Relaxed structures: PdRuSi

In PdRuSi, a fraction x of the Ru atoms was replaced by Pt. Every composition used one cell of 9 atoms with 3 of these sites, and the atoms and the lattice relaxed.

PdPtSi (P-62m), relaxed in PBEsol (GPAW):
{"group": "P-62m", "cell": {"a": 6.414, "c": 3.601}, "sites": [["Pd", "3g", 0, 0.6063, 0.5], ["Pt", "3f", 0, 0.2669, 0], ["Si", "1b", 0, 0, 0.5], ["Si", "2c", "1/3", "2/3", 0]]}
